Relaxed structures: Ge4Si

Films of Ge4Si with (100) faces were cut to different thicknesses. Hydrogen caps every broken bond. Indices refer to the conventional cell of the ordered crystal (C2/m). On the cubic axes of the simpler crystal in which Si and Ge aren't told apart, (100) is of the type {211}. The in-plane lattice was held at the bulk's, and all atoms relaxed.

The (100) surface of Ge4Si (C2/m), 5.7 Å film, hydrogen-capped, relaxed in r2SCAN (VASP):
18
Lattice="9.7439 0 0 0 3.9809 0 0 0 20.4445" pbc="T T F"
H 3.07 1.99 6.576
H 6.576 0.797 7.159
H 6.576 3.184 7.159
H 9.706 0 7.669
Ge 6.055 1.99 7.936
Ge 3.625 1.99 8.012
Ge 0.461 0 9.126
Si 2.854 0 9.119
Ge 6.9 1.99 10.209
Ge 9.342 1.99 10.236
Si 3.645 0 11.326
Ge 6.038 0 11.318
Ge 2.874 1.99 12.432
Ge 0.444 1.99 12.508
H 6.536 0 12.775
H 9.667 0.797 13.286
H 9.667 3.184 13.286
H 3.429 1.99 13.868

The (100) surface of Ge4Si (C2/m), 11.5 Å film, hydrogen-capped, relaxed in r2SCAN (VASP):
28
Lattice="9.7439 0 0 0 3.9809 0 0 0 26.1881" pbc="T T F"
H 3.055 1.99 6.603
H 6.576 0.795 7.175
H 6.576 3.186 7.175
H 9.738 0 7.644
Ge 6.05 1.99 7.948
Ge 3.623 1.99 8.035
Ge 0.462 0 9.113
Si 2.856 0 9.145
Ge 6.895 1.99 10.228
Ge 9.341 1.99 10.22
Si 3.645 0 11.359
Ge 6.051 0 11.379
Ge 0.417 1.99 12.519
Ge 2.876 1.99 12.491
Ge 6.872 0 13.697
Ge 9.331 0 13.669
Ge 3.697 1.99 14.809
Si 6.103 1.99 14.829
Ge 0.407 0 15.968
Ge 2.853 0 15.961
Si 6.892 1.99 17.043
Ge 9.286 1.99 17.075
Ge 3.698 0 18.24
Ge 6.125 0 18.153
H 0.01 1.99 18.544
H 3.172 1.195 19.013
H 3.172 2.786 19.013
H 6.693 0 19.585

The (100) surface of Ge4Si (C2/m), 17.2 Å film, hydrogen-capped, relaxed in r2SCAN (VASP):
38
Lattice="9.7439 0 0 0 3.9809 0 0 0 31.9317" pbc="T T F"
H 3.057 1.99 6.608
H 6.575 0.796 7.194
H 6.575 3.185 7.194
H 9.734 0 7.65
Ge 3.618 1.99 8.043
Ge 6.045 1.99 7.966
Ge 0.457 0 9.119
Si 2.851 0 9.15
Ge 6.889 1.99 10.246
Ge 9.335 1.99 10.226
Si 3.641 0 11.362
Ge 6.046 0 11.399
Ge 0.414 1.99 12.524
Ge 2.873 1.99 12.493
Ge 6.869 0 13.718
Ge 9.326 0 13.673
Ge 3.698 1.99 14.808
Si 6.104 1.99 14.854
Ge 0.401 0 15.977
Ge 2.852 0 15.955
Si 6.893 1.99 17.077
Ge 9.3 1.99 17.123
Ge 6.128 0 18.214
Ge 3.671 0 18.258
Ge 0.38 1.99 19.439
Ge 2.839 1.99 19.408
Ge 6.951 0 20.532
Si 9.356 0 20.569
Ge 3.662 1.99 21.705
Ge 6.108 1.99 21.686
Si 0.403 0 22.782
Ge 2.796 0 22.812
Ge 9.379 1.99 23.889
Ge 6.952 1.99 23.966
H 3.263 0 24.282
H 6.422 0.796 24.738
H 6.422 3.185 24.738
H 0.197 1.99 25.324
